Relaxed structures: SiGe7

In SiGe7, every Si atom was replaced by C or Sn. Each began in the structure of SiGe7, and the atoms and the lattice relaxed within its symmetry.

SiGe7 (Amm2), relaxed in LDA (SIESTA):
{"group": "Amm2", "cell": {"a": 3.986, "b": 9.772, "c": 9.722}, "sites": [["Ge", "2a", 0, 0, 0.178], ["Ge", "2b", 0.5, 0, 0.3216], ["Ge", "2b", 0.5, 0, 0.6831], ["Ge", "4d", 0, 0.177, 0.9968], ["Ge", "4e", 0.5, 0.1788, 0.5009], ["Si", "2a", 0, 0, 0.8219]]}

Ge7C (Amm2), relaxed in r2SCAN (VASP):
{"group": "Amm2", "cell": {"a": 3.819, "b": 9.602, "c": 9.191}, "sites": [["C", "2a", 0, 0, 0.8266], ["Ge", "2a", 0, 0, 0.1776], ["Ge", "2b", 0.5, 0, 0.3275], ["Ge", "2b", 0.5, 0, 0.7074], ["Ge", "4d", 0, 0.1617, 0.9776], ["Ge", "4e", 0.5, 0.1863, 0.5029]]}

Ge7C (Amm2), relaxed in PBEsol (GPAW):
{"group": "Amm2", "cell": {"a": 3.823, "b": 9.613, "c": 9.19}, "sites": [["C", "2a", 0, 0, 0.8251], ["Ge", "2a", 0, 0, 0.1771], ["Ge", "2b", 0.5, 0, 0.3284], ["Ge", "2b", 0.5, 0, 0.7093], ["Ge", "4d", 0, 0.1613, 0.9755], ["Ge", "4e", 0.5, 0.1863, 0.5045]]}

Ge7C (Amm2), relaxed in LDA (SIESTA):
{"group": "Amm2", "cell": {"a": 3.813, "b": 9.591, "c": 9.157}, "sites": [["C", "2a", 0, 0, 0.826], ["Ge", "2a", 0, 0, 0.1768], ["Ge", "2b", 0.5, 0, 0.3281], ["Ge", "2b", 0.5, 0, 0.7086], ["Ge", "4d", 0, 0.1617, 0.976], ["Ge", "4e", 0.5, 0.1859, 0.5042]]}

SnGe7 (Amm2), relaxed in r2SCAN (VASP):
{"group": "Amm2", "cell": {"a": 4.091, "b": 9.928, "c": 10.146}, "sites": [["Ge", "2a", 0, 0, 0.1803], ["Ge", "2b", 0.5, 0, 0.3205], ["Ge", "2b", 0.5, 0, 0.6664], ["Ge", "4d", 0, 0.1835, 0.008], ["Ge", "4e", 0.5, 0.1775, 0.4985], ["Sn", "2a", 0, 0, 0.8199]]}

SnGe7 (Amm2), relaxed in PBEsol (GPAW):
{"group": "Amm2", "cell": {"a": 4.093, "b": 9.928, "c": 10.151}, "sites": [["Ge", "2a", 0, 0, 0.1804], ["Ge", "2b", 0.5, 0, 0.3206], ["Ge", "2b", 0.5, 0, 0.6667], ["Ge", "4d", 0, 0.183, 0.008], ["Ge", "4e", 0.5, 0.1776, 0.4981], ["Sn", "2a", 0, 0, 0.8201]]}

SnGe7 (Amm2), relaxed in LDA (SIESTA):
{"group": "Amm2", "cell": {"a": 4.089, "b": 9.898, "c": 10.115}, "sites": [["Ge", "2a", 0, 0, 0.1804], ["Ge", "2b", 0.5, 0, 0.3206], ["Ge", "2b", 0.5, 0, 0.6669], ["Ge", "4d", 0, 0.1831, 0.0079], ["Ge", "4e", 0.5, 0.1776, 0.4982], ["Sn", "2a", 0, 0, 0.82]]}
